Relaxed structures: MnCoNi2

In MnCoNi2, every Mn atom was replaced by Cu, Ru or Pd. Each began in the structure of MnCoNi2, and the atoms and the lattice relaxed within its symmetry.

RuCoNi2 (F-43m), held on the lattice of MnCoNi2, spin-polarized, relaxed in PBEsol (GPAW):
{"group": "F-43m", "cell": {"a": 5.594}, "sites": [["Co", "4d", 0.25, 0.25, 0.75], ["Ni", "4b", 0, 0, 0.5], ["Ni", "4c", 0.25, 0.25, 0.25], ["Ru", "4a", 0, 0, 0]]}
